Relaxed structures: PdTa2S3Se3

Sheets with different numbers of layers were taken from layered PdTa2S3Se3, stacked as in the bulk. Each sheet stands free in vacuum, and its atoms and in-plane lattice relaxed.

A sheet of PdTa2S3Se3 (Cm), 1 layer, relaxed in PBE+D3(BJ) (VASP):
9
Lattice="9.3766 -0.0085 0 -0.577 3.2469 0 0 0 16.755" pbc="T T F"
Se 1.489 0.265 6.473
Se 6.8 2.883 7.053
S 4.411 0.784 7.346
Ta 2.431 2.107 8.074
Pd 0.008 0.001 8.428
Ta 6.393 1.136 8.968
S 1.921 0.341 9.742
Se 4.364 2.45 10.02
S 7.379 2.986 10.273

A sheet of PdTa2S3Se3 (Cm), 2 layers, relaxed in PBE+D3(BJ) (VASP):
18
Lattice="9.3865 -0.0045 0 -0.5762 3.2425 0 0 0 22.6763" pbc="T T F"
Se 1.475 0.262 6.467
Se 6.817 2.884 7.028
S 4.404 0.783 7.32
Ta 2.427 2.104 8.058
Pd 0.002 0 8.428
Ta 6.387 1.135 8.933
S 1.924 0.342 9.728
Se 4.362 2.447 9.993
S 7.36 2.98 10.246
Se 0.221 1.712 12.425
Se 6.105 1.085 12.996
S 3.132 2.229 13.283
Ta 1.734 0.308 14.02
Pd 8.114 1.442 14.365
Ta 5.115 2.581 14.905
S 0.638 1.786 15.686
Se 3.661 0.651 15.961
S 6.682 1.187 16.207
